Relaxed structures: Co2HfGe2

In Co2HfGe2, every Co atom was replaced by Ni, Ru, Pd or Pt. Each began in the structure of Co2HfGe2, and the atoms and the lattice relaxed within its symmetry.

Co2HfGe2 (I4/mmm), relaxed in rVV10 (VASP):
{"group": "I4/mmm", "cell": {"a": 3.84, "c": 10.126}, "sites": [["Co", "4d", 0, 0.5, 0.25], ["Ge", "4e", 0, 0, 0.3788], ["Hf", "2a", 0, 0, 0]]}

Co2HfGe2 (I4/mmm), relaxed in MS0 (VASP):
{"group": "I4/mmm", "cell": {"a": 3.744, "c": 9.877}, "sites": [["Co", "4d", 0, 0.5, 0.25], ["Ge", "4e", 0, 0, 0.3786], ["Hf", "2a", 0, 0, 0]]}

Ni2HfGe2 (I4/mmm), relaxed in PBEsol (Quantum ESPRESSO):
{"group": "I4/mmm", "cell": {"a": 3.79, "c": 9.924}, "sites": [["Ge", "4e", 0, 0, 0.3801], ["Hf", "2a", 0, 0, 0], ["Ni", "4d", 0, 0.5, 0.25]]}

Ni2HfGe2 (I4/mmm), relaxed in rVV10 (VASP):
{"group": "I4/mmm", "cell": {"a": 3.882, "c": 10.119}, "sites": [["Ge", "4e", 0, 0, 0.3794], ["Hf", "2a", 0, 0, 0], ["Ni", "4d", 0, 0.5, 0.25]]}

Ni2HfGe2 (I4/mmm), relaxed in MS0 (VASP):
{"group": "I4/mmm", "cell": {"a": 3.793, "c": 9.821}, "sites": [["Ge", "4e", 0, 0, 0.3788], ["Hf", "2a", 0, 0, 0], ["Ni", "4d", 0, 0.5, 0.25]]}

Ru2HfGe2 (I4/mmm), unstable to distortion according to a learned potential, relaxed in PBEsol (Quantum ESPRESSO):
{"group": "I4/mmm", "cell": {"a": 4.13, "c": 9.495}, "sites": [["Ge", "4e", 0, 0, 0.3752], ["Hf", "2a", 0, 0, 0], ["Ru", "4d", 0, 0.5, 0.25]]}

Ru2HfGe2 (I4/mmm), unstable to distortion according to a learned potential, relaxed in rVV10 (VASP):
{"group": "I4/mmm", "cell": {"a": 4.233, "c": 9.652}, "sites": [["Ge", "4e", 0, 0, 0.3746], ["Hf", "2a", 0, 0, 0], ["Ru", "4d", 0, 0.5, 0.25]]}

Ru2HfGe2 (I4/mmm), unstable to distortion according to a learned potential, relaxed in MS0 (VASP):
{"group": "I4/mmm", "cell": {"a": 4.139, "c": 9.425}, "sites": [["Ge", "4e", 0, 0, 0.3741], ["Hf", "2a", 0, 0, 0], ["Ru", "4d", 0, 0.5, 0.25]]}

Pd2HfGe2 (I4/mmm), unstable to distortion according to a learned potential, relaxed in PBEsol (Quantum ESPRESSO):
{"group": "I4/mmm", "cell": {"a": 3.954, "c": 10.535}, "sites": [["Ge", "4e", 0, 0, 0.3889], ["Hf", "2a", 0, 0, 0], ["Pd", "4d", 0, 0.5, 0.25]]}

Pd2HfGe2 (I4/mmm), unstable to distortion according to a learned potential, relaxed in rVV10 (VASP):
{"group": "I4/mmm", "cell": {"a": 4.051, "c": 10.791}, "sites": [["Ge", "4e", 0, 0, 0.3887], ["Hf", "2a", 0, 0, 0], ["Pd", "4d", 0, 0.5, 0.25]]}

Pd2HfGe2 (I4/mmm), unstable to distortion according to a learned potential, relaxed in MS0 (VASP):
{"group": "I4/mmm", "cell": {"a": 3.979, "c": 10.371}, "sites": [["Ge", "4e", 0, 0, 0.387], ["Hf", "2a", 0, 0, 0], ["Pd", "4d", 0, 0.5, 0.25]]}

Pt2HfGe2 (I4/mmm), unstable to distortion according to a learned potential, relaxed in r2SCAN (VASP):
{"group": "I4/mmm", "cell": {"a": 4.213, "c": 9.766}, "sites": [["Ge", "4e", 0, 0, 0.3812], ["Hf", "2a", 0, 0, 0], ["Pt", "4d", 0, 0.5, 0.25]]}

Pt2HfGe2 (I4/mmm), unstable to distortion according to a learned potential, relaxed in PBEsol (Quantum ESPRESSO):
{"group": "I4/mmm", "cell": {"a": 4.111, "c": 10.036}, "sites": [["Ge", "4e", 0, 0, 0.3848], ["Hf", "2a", 0, 0, 0], ["Pt", "4d", 0, 0.5, 0.25]]}

Pt2HfGe2 (I4/mmm), unstable to distortion according to a learned potential, relaxed in rVV10 (VASP) (doubtful: it relaxed to a cell whose proportions differ from the given one's by over 8%):
{"group": "I4/mmm", "cell": {"a": 4.495, "c": 9.277}, "sites": [["Ge", "4e", 0, 0, 0.3719], ["Hf", "2a", 0, 0, 0], ["Pt", "4d", 0, 0.5, 0.25]]}

Pt2HfGe2 (I4/mmm), unstable to distortion according to a learned potential, relaxed in MS0 (VASP):
{"group": "I4/mmm", "cell": {"a": 4.222, "c": 9.505}, "sites": [["Ge", "4e", 0, 0, 0.3788], ["Hf", "2a", 0, 0, 0], ["Pt", "4d", 0, 0.5, 0.25]]}

Pd2HfGe2 (I4/mmm), held on the lattice of Co2HfGe2, relaxed in r2SCAN (VASP):
{"group": "I4/mmm", "cell": {"a": 3.772, "c": 9.928}, "sites": [["Ge", "4e", 0, 0, 0.3906], ["Hf", "2a", 0, 0, 0], ["Pd", "4d", 0, 0.5, 0.25]]}

Pd2HfGe2 (I4/mmm), held on the lattice of Co2HfGe2, relaxed in PBEsol (Quantum ESPRESSO):
{"group": "I4/mmm", "cell": {"a": 3.757, "c": 9.895}, "sites": [["Ge", "4e", 0, 0, 0.3906], ["Hf", "2a", 0, 0, 0], ["Pd", "4d", 0, 0.5, 0.25]]}

Pd2HfGe2 (I4/mmm), held on the lattice of Co2HfGe2, relaxed in rVV10 (VASP):
{"group": "I4/mmm", "cell": {"a": 3.84, "c": 10.126}, "sites": [["Ge", "4e", 0, 0, 0.3903], ["Hf", "2a", 0, 0, 0], ["Pd", "4d", 0, 0.5, 0.25]]}

Pd2HfGe2 (I4/mmm), held on the lattice of Co2HfGe2, relaxed in MS0 (VASP):
{"group": "I4/mmm", "cell": {"a": 3.744, "c": 9.877}, "sites": [["Ge", "4e", 0, 0, 0.3905], ["Hf", "2a", 0, 0, 0], ["Pd", "4d", 0, 0.5, 0.25]]}
